Relaxed structures: Cu3CoSe4

In Cu3CoSe4, a fraction x of the Cu atoms was replaced by Mn. Every composition used one cell of 8 atoms with 3 of these sites, and the atoms and the lattice relaxed.

Mn2CuCoSe4 (P-42m), spin-polarized, relaxed in rSCAN (VASP) (doubtful):
{"group": "P-42m", "cell": {"a": 5.78, "c": 5.478}, "sites": [["Co", "1b", 0.5, 0.5, 0.5], ["Cu", "1d", 0.5, 0.5, 0], ["Mn", "2f", 0, 0.5, 0.5], ["Se", "4n", 0.2557, 0.2557, 0.2465]]}
